Relaxed structures: ScZnSn

Films of ScZnSn with (010) faces were cut to different thicknesses. Each has the bulk's composition, and bare surfaces. Indices refer to the conventional cell of the ordered crystal (Pnma). The in-plane lattice was held at the bulk's, and all atoms relaxed.

The (010) surface of ScZnSn (Pnma), 4.3 Å film, relaxed in r2SCAN:
12
Lattice="8.2782 0 0 0 6.7959 0 0 0 15.1433" pbc="T T F"
Sn 0.38 1.934 6.17
Sn 3.759 5.332 6.17
Zn 3.676 1.317 6.336
Zn 0.463 4.715 6.336
Sc 6.532 0.021 7.111
Sc 5.886 3.419 7.111
Sc 2.393 3.377 8.032
Sc 1.747 6.775 8.032
Zn 7.815 2.081 8.808
Zn 4.602 5.479 8.808
Sn 4.519 1.464 8.973
Sn 7.898 4.862 8.973

The (010) surface of ScZnSn (Pnma), 4.3 Å film, relaxed in PBEsol:
12
Lattice="8.213 0 0 0 6.6747 0 0 0 15.1433" pbc="T T F"
Sn 0.406 1.863 6.192
Sn 3.7 5.2 6.192
Zn 3.593 1.366 6.339
Zn 0.514 4.703 6.339
Sc 6.414 0.013 7.045
Sc 5.906 3.35 7.045
Sc 2.307 3.324 8.098
Sc 1.799 6.662 8.098
Zn 7.699 1.972 8.804
Zn 4.62 5.309 8.804
Sn 4.513 1.475 8.952
Sn 7.807 4.812 8.952

The (010) surface of ScZnSn (Pnma), 6.4 Å film, relaxed in r2SCAN:
18
Lattice="8.2782 0 0 0 6.7959 0 0 0 17.2866" pbc="T T F"
Sn 0.583 1.858 6.224
Sn 3.556 5.256 6.224
Zn 3.403 1.33 6.33
Zn 0.736 4.728 6.33
Sc 6.142 0.113 6.61
Sc 6.275 3.511 6.61
Sc 2.096 0.005 8.643
Zn 7.716 1.605 8.643
Sn 4.803 1.92 8.643
Sc 2.043 3.403 8.643
Zn 4.702 5.003 8.643
Sn 7.614 5.318 8.643
Sc 6.142 0.113 10.677
Sc 6.275 3.511 10.677
Zn 3.403 1.33 10.957
Zn 0.736 4.728 10.957
Sn 0.583 1.858 11.063
Sn 3.556 5.256 11.063

The (010) surface of ScZnSn (Pnma), 6.4 Å film, relaxed in PBEsol:
18
Lattice="8.213 0 0 0 6.6747 0 0 0 17.2866" pbc="T T F"
Sn 0.577 1.793 6.239
Sn 3.53 5.13 6.239
Zn 3.382 1.357 6.34
Zn 0.724 4.694 6.34
Sc 6.1 0.092 6.603
Sc 6.219 3.429 6.603
Sc 2.074 0.008 8.643
Zn 7.63 1.597 8.643
Sn 4.771 1.863 8.643
Sc 2.032 3.346 8.643
Zn 4.689 4.935 8.643
Sn 7.548 5.2 8.643
Sc 6.1 0.092 10.683
Sc 6.219 3.429 10.683
Zn 3.382 1.357 10.947
Zn 0.724 4.694 10.947
Sn 0.577 1.793 11.048
Sn 3.53 5.13 11.048
